Computed properties of LuErBiO2 (I4mm)

The starting structure is that of Er2BiO2 (I4/mmm), with half of the Er replaced by Lu in one ordered arrangement.

Method
We optimised the atoms and lattice with plane-wave PBE in VASP, keeping the symmetry. For comparison we relaxed it with LDA+U (our DFT code; an effective U of 6 eV on Er f (orthogonalised atomic orbitals)) and the machine-learned potential MACE-MPA-0.

Computing times, on virtual CPUs of a shared Intel Xeon (Granite Rapids) server
Method | k-points | One run
PBE (VASP) | 10×10×10 | not given
LDA+U (our DFT code) | 10×10×10 | 90 s on 4 CPUs
r2SCAN (our DFT code) | 10×10×10 | 88 s on 6 CPUs
HSE06 (our DFT code) | 5×5×5 | 10 min on 2 CPUs
MACE-MPA-0 | n/a | under 1 s on 1 CPU
One run is the wall time to compute the 5-atom cell from scratch, at fixed geometry with those k-points, plus any analysis of its bands, orbitals and charges, which differs between methods.

The density of states is a broadened average over interpolated bands, and can be 20% or more from the value at the Fermi level itself. PBE: Without U the 4f levels lie too near the Fermi level. LDA+U: An open 4f shell can settle in one of several states, which need not be the lowest. Bulk LuErBiO2 was computed with parallel spins. At its relaxed geometry under PBE, the lower of two antiparallel starts ends about 70 meV per magnetic atom lower, so the moment, gap and stability given are not the ground state's.

Properties
Property | Method and value
Formation energy (eV/atom) | PBE gives −2.624, MACE-MPA-0 gives −2.811
Spin moment per atom (μB) | PBE gives 0.55, LDA+U gives 0.57
Volume per atom (Å³) | PBE gives 20.45, LDA+U gives 18.47, MACE-MPA-0 gives 19.56
Bulk modulus (GPa) | MACE-MPA-0 gives 65
Density of states at E_F (states/eV per atom) | PBE gives 1.27, LDA+U gives 0.33

It has no band gap in PBE, and the states at the Fermi level are mainly Er f. All-electron PBEsol in the program FLEUR disagrees on the density of states at E_F, giving 3.39 states/eV per atom.

Stability
At 0 K, MACE-MPA-0 finds a vibration that is very soft or unstable.

Structure
The crystal is tetragonal (I4mm). Its primitive cell in fractional coordinates:
a, b, c = 3.845, 3.845, 7.431 Å; α, β, γ = 104.99°, 104.99°, 90°
O 0.7526 0.2526 0.5052
O 0.2526 0.7526 0.5052
Er 0.6694 0.6694 0.3387
Lu 0.3272 0.3272 0.6544
Bi 0.9982 0.9982 0.9963